Relaxed structures: ScIn2Se4

In ScIn2Se4, every Se atom was replaced by S or Te. Each began in the structure of ScIn2Se4, and the atoms and the lattice relaxed within its symmetry.

ScIn2Se4 (R-3m), relaxed in rev-vdW-DF2 (VASP):
{"group": "R-3m", "cell": {"a": 4.059, "c": 40.827}, "sites": [["In", "6c", 0, 0, 0.2328], ["Sc", "3a", 0, 0, 0], ["Se", "6c", 0, 0, 0.1315], ["Se", "6c", 0, 0, 0.2984]]}

ScIn2S4 (R-3m), relaxed in rev-vdW-DF2 (VASP):
{"group": "R-3m", "cell": {"a": 3.887, "c": 38.897}, "sites": [["In", "6c", 0, 0, 0.2335], ["S", "6c", 0, 0, 0.1297], ["S", "6c", 0, 0, 0.2983], ["Sc", "3a", 0, 0, 0]]}

ScIn2Te4 (R-3m), relaxed in rev-vdW-DF2 (VASP):
{"group": "R-3m", "cell": {"a": 4.337, "c": 44.081}, "sites": [["In", "6c", 0, 0, 0.2325], ["Sc", "3a", 0, 0, 0], ["Te", "6c", 0, 0, 0.1329], ["Te", "6c", 0, 0, 0.2982]]}

ScIn2S4 (R-3m), held on the lattice of ScIn2Se4, relaxed in r2SCAN+D3(BJ) (VASP):
{"group": "R-3m", "cell": {"a": 4.041, "c": 40.715}, "sites": [["In", "6c", 0, 0, 0.2393], ["S", "6c", 0, 0, 0.1179], ["S", "6c", 0, 0, 0.301], ["Sc", "3a", 0, 0, 0]]}

ScIn2S4 (R-3m), held on the lattice of ScIn2Se4, relaxed in rev-vdW-DF2 (VASP):
{"group": "R-3m", "cell": {"a": 4.059, "c": 40.827}, "sites": [["In", "6c", 0, 0, 0.239], ["S", "6c", 0, 0, 0.1189], ["S", "6c", 0, 0, 0.3014], ["Sc", "3a", 0, 0, 0]]}
